Relaxed structures: MgS

Biaxial strain was applied to MgS in the (11-20) plane. Positive strain is tensile. The atoms and the rest of the lattice relaxed, so that the only stress is the imposed one.

MgS (P63mc), -0.75% biaxial strain in the (11-20) plane, relaxed in PBEsol (our DFT code):
{"group": "Cmc2_1", "cell": {"a": 4.043, "b": 6.893, "c": 12.866}, "sites": [["Mg", "4a", 0, 0.002, 0.4983], ["Mg", "4a", 0, 0.3357, 0.2493], ["S", "4a", 0, 0, 0.1885], ["S", "4a", 0, 0.3377, 0.4389]]}

MgS (P63mc), -1.5% biaxial strain in the (11-20) plane, relaxed in PBEsol (our DFT code):
{"group": "Cmc2_1", "cell": {"a": 4.079, "b": 6.841, "c": 12.769}, "sites": [["Mg", "4a", 0, 0.0045, 0.4978], ["Mg", "4a", 0, 0.3385, 0.2489], ["S", "4a", 0, 0.0003, 0.189], ["S", "4a", 0, 0.3428, 0.4394]]}

MgS (P63mc), -1.5% biaxial strain in the (11-20) plane, relaxed in LDA (CP2K):
{"group": "Cmc2_1", "cell": {"a": 4.064, "b": 6.817, "c": 12.785}, "sites": [["Mg", "4a", 0, 0.0045, 0.4981], ["Mg", "4a", 0, 0.3384, 0.2493], ["S", "4a", 0, 0.0003, 0.1886], ["S", "4a", 0, 0.3427, 0.4391]]}

MgS (P63mc), -2.25% biaxial strain in the (11-20) plane, relaxed in PBEsol (our DFT code):
{"group": "Cmc2_1", "cell": {"a": 4.117, "b": 6.789, "c": 12.671}, "sites": [["Mg", "4a", 0, 0.0074, 0.4972], ["Mg", "4a", 0, 0.3417, 0.2484], ["S", "4a", 0, 0.0008, 0.1895], ["S", "4a", 0, 0.3485, 0.4399]]}

MgS (P63mc), -2.25% biaxial strain in the (11-20) plane, relaxed in r2SCAN+D3(BJ)-ATM (our DFT code):
{"group": "Cmc2_1", "cell": {"a": 4.101, "b": 6.77, "c": 12.656}, "sites": [["Mg", "4a", 0, 0.007, 0.4974], ["Mg", "4a", 0, 0.3416, 0.2485], ["S", "4a", 0, 0.0009, 0.1893], ["S", "4a", 0, 0.3479, 0.4397]]}

MgS (P63mc), -2.25% biaxial strain in the (11-20) plane, other dimensions held, relaxed in PBEsol (our DFT code):
{"group": "Cmc2_1", "cell": {"a": 4.01, "b": 6.789, "c": 12.671}, "sites": [["Mg", "4a", 0, 0.0035, 0.498], ["Mg", "4a", 0, 0.3371, 0.2491], ["S", "4a", 0, 0.0002, 0.1887], ["S", "4a", 0, 0.3405, 0.4392]]}

MgS (P63mc), -2.25% biaxial strain in the (11-20) plane, other dimensions held, relaxed in LDA (CP2K):
{"group": "Cmc2_1", "cell": {"a": 3.996, "b": 6.765, "c": 12.688}, "sites": [["Mg", "4a", 0, 0.0039, 0.4984], ["Mg", "4a", 0, 0.3373, 0.2494], ["S", "4a", 0, 0.0005, 0.1884], ["S", "4a", 0, 0.3408, 0.4388]]}
